Relaxed structures: Hf3Zr2S9Te

Sheets with different numbers of (001) layers were taken from layered Hf3Zr2S9Te, stacked as in the bulk. Indices refer to the conventional cell of the ordered crystal (Cm). Each sheet stands free in vacuum, and its atoms and in-plane lattice relaxed.

Hf3Zr2S9Te (Cm), relaxed in rVV10 (our DFT code):
{"group": "Cm", "cell": {"a": 32.16, "b": 3.71, "c": 6.052, "beta": 90.42}, "sites": [["Hf", "2a", 0.2034, 0, 0.9978], ["Hf", "2a", 0.3013, 0.5, 0.9929], ["Hf", "2a", 0.3997, 0, 0.9888], ["S", "2a", 0.0312, 0.5, 0.2359], ["S", "2a", 0.0651, 0, 0.7574], ["S", "2a", 0.1674, 0.5, 0.7738], ["S", "2a", 0.2364, 0.5, 0.2374], ["S", "2a", 0.2675, 0, 0.7538], ["S", "2a", 0.3341, 0, 0.2314], ["S", "2a", 0.3663, 0.5, 0.7501], ["S", "2a", 0.4317, 0.5, 0.2325], ["S", "2a", 0.4649, 0, 0.7506], ["Te", "2a", 0.1345, 0, 0.31], ["Zr", "2a", 0.0981, 0.5, 0.9911], ["Zr", "2a", 0.4983, 0.5, 0.9965]]}

Hf3Zr2S9Te (Cm), relaxed in r2SCAN+D3(BJ) (our DFT code):
{"group": "Cm", "cell": {"a": 31.848, "b": 3.676, "c": 6.077, "beta": 90.44}, "sites": [["Hf", "2a", 0.2033, 0, 0.9989], ["Hf", "2a", 0.3012, 0.5, 0.9922], ["Hf", "2a", 0.3996, 0, 0.9888], ["S", "2a", 0.0312, 0.5, 0.2318], ["S", "2a", 0.0654, 0, 0.7622], ["S", "2a", 0.1675, 0.5, 0.7775], ["S", "2a", 0.2365, 0.5, 0.233], ["S", "2a", 0.2673, 0, 0.7583], ["S", "2a", 0.3341, 0, 0.2264], ["S", "2a", 0.3662, 0.5, 0.7542], ["S", "2a", 0.4316, 0.5, 0.2276], ["S", "2a", 0.4648, 0, 0.7546], ["Te", "2a", 0.1347, 0, 0.3058], ["Zr", "2a", 0.0983, 0.5, 0.9929], ["Zr", "2a", 0.4983, 0.5, 0.9958]]}

A sheet of Hf3Zr2S9Te (Cm), 1 layer, relaxed in HSE06+D3 (VASP):
15
Lattice="15.9775 -0.0039 0 -0.4205 3.6455 0 0 0 16.3884" pbc="T T F"
S 8.414 0.971 6.534
S 14.692 1.695 6.512
S 11.346 3.156 6.488
S 2.118 0.244 6.619
S 5.054 2.43 6.67
Hf 12.601 1.454 7.905
Hf 9.279 2.917 7.934
Hf 6.392 0.737 8.01
Zr 2.906 2.182 8.037
Zr 15.514 3.637 7.983
S 10.523 1.214 9.344
S 0.747 1.933 9.429
S 7.241 2.682 9.407
S 13.377 3.39 9.357
Te 4.253 0.491 9.956

A sheet of Hf3Zr2S9Te (Cm), 1 layer, relaxed in rVV10 (our DFT code):
15
Lattice="16.1876 -0.0002 0 -0.4252 3.6862 0 0 0 16.3884" pbc="T T F"
S 8.526 0.984 6.511
S 14.889 1.718 6.497
S 11.497 3.194 6.469
S 2.137 0.247 6.597
S 5.112 2.457 6.649
Hf 12.774 1.474 7.905
Hf 9.406 2.953 7.936
Hf 6.477 0.747 8
Zr 2.937 2.206 8.02
Zr 15.72 3.681 7.991
S 10.663 1.23 9.367
S 0.763 1.956 9.45
S 7.333 2.714 9.425
S 13.558 3.432 9.382
Te 4.306 0.497 9.989

A sheet of Hf3Zr2S9Te (Cm), 1 layer, relaxed in r2SCAN+D3(BJ) (our DFT code):
15
Lattice="16.0497 -0.0018 0 -0.422 3.6579 0 0 0 16.3884" pbc="T T F"
S 8.45 0.975 6.533
S 14.757 1.702 6.507
S 11.397 3.168 6.483
S 2.126 0.245 6.617
S 5.076 2.439 6.675
Hf 12.66 1.46 7.902
Hf 9.324 2.929 7.933
Hf 6.422 0.741 8.014
Zr 2.915 2.19 8.035
Zr 15.584 3.651 7.979
S 10.574 1.22 9.345
S 0.749 1.94 9.429
S 7.278 2.693 9.412
S 13.439 3.404 9.356
Te 4.271 0.493 9.964

A sheet of Hf3Zr2S9Te (Cm), 2 layers, relaxed in HSE06+D3 (VASP):
30
Lattice="15.974 -0.004 0 -0.4205 3.645 0 0 0 22.4402" pbc="T T F"
S 2.075 0.239 6.478
S 8.456 0.976 6.452
S 14.671 1.692 6.468
S 5.071 2.432 6.514
S 11.362 3.158 6.462
Hf 6.397 0.738 7.868
Hf 12.602 1.454 7.888
Zr 2.91 2.182 7.862
Hf 9.282 2.918 7.883
Zr 15.514 3.636 7.922
S 10.51 1.212 9.307
S 0.791 1.938 9.335
S 7.21 2.679 9.298
S 13.396 3.392 9.328
Te 4.247 0.49 9.773
S 14.654 1.69 12.625
S 11.286 3.149 12.587
S 8.337 0.962 12.67
S 2.095 0.242 12.792
S 5.002 2.424 12.867
Hf 12.549 1.448 13.998
Hf 9.23 2.912 14.044
Zr 15.461 3.63 14.103
Hf 6.347 0.732 14.194
Zr 2.853 2.176 14.235
S 10.482 1.209 15.448
S 13.313 3.383 15.457
S 0.671 1.924 15.574
S 7.221 2.68 15.568
Te 4.21 0.486 16.147

A sheet of Hf3Zr2S9Te (Cm), 2 layers, relaxed in rVV10 (our DFT code):
30
Lattice="16.1814 -0.0003 0 -0.4251 3.685 0 0 0 22.4402" pbc="T T F"
S 2.065 0.238 6.529
S 8.579 0.99 6.531
S 14.85 1.713 6.571
S 5.129 2.459 6.558
S 11.51 3.195 6.571
Hf 6.478 0.747 7.93
Zr 2.935 2.206 7.898
Hf 12.768 1.473 8.018
Hf 9.4 2.951 8.004
Zr 15.712 3.68 8.042
S 7.278 2.707 9.409
S 10.634 1.227 9.456
S 0.817 1.961 9.456
S 13.577 3.433 9.482
Te 4.286 0.494 9.853
S 11.441 3.187 12.447
S 8.44 0.974 12.537
S 14.86 1.714 12.494
S 2.13 0.246 12.684
S 5.063 2.451 12.775
Hf 12.727 1.468 13.881
Hf 9.362 2.947 13.929
Zr 15.67 3.675 14.003
Hf 6.442 0.743 14.108
Zr 2.884 2.2 14.152
S 10.629 1.226 15.354
S 13.494 3.424 15.368
S 0.678 1.945 15.501
S 7.335 2.713 15.496
Te 4.272 0.493 16.109

A sheet of Hf3Zr2S9Te (Cm), 2 layers, relaxed in r2SCAN+D3(BJ) (our DFT code):
30
Lattice="16.0363 -0.0018 0 -0.4216 3.6549 0 0 0 22.4402" pbc="T T F"
S 2.059 0.237 6.547
S 8.497 0.98 6.535
S 14.718 1.698 6.57
S 5.089 2.439 6.578
S 11.408 3.168 6.567
Hf 6.421 0.741 7.934
Zr 2.913 2.188 7.915
Hf 12.649 1.459 7.998
Hf 9.316 2.926 7.98
Zr 15.57 3.648 8.023
S 10.541 1.216 9.413
S 0.804 1.945 9.428
S 7.225 2.685 9.381
S 13.449 3.403 9.441
Te 4.256 0.491 9.828
S 14.716 1.698 12.523
S 11.334 3.159 12.486
S 8.366 0.965 12.579
S 2.11 0.243 12.707
S 5.028 2.432 12.801
Hf 12.604 1.454 13.9
Hf 9.274 2.922 13.95
Zr 15.525 3.643 14.006
Hf 6.381 0.736 14.126
Zr 2.863 2.182 14.156
S 10.532 1.215 15.355
S 13.371 3.394 15.362
S 0.67 1.929 15.486
S 7.267 2.69 15.494
Te 4.228 0.488 16.079
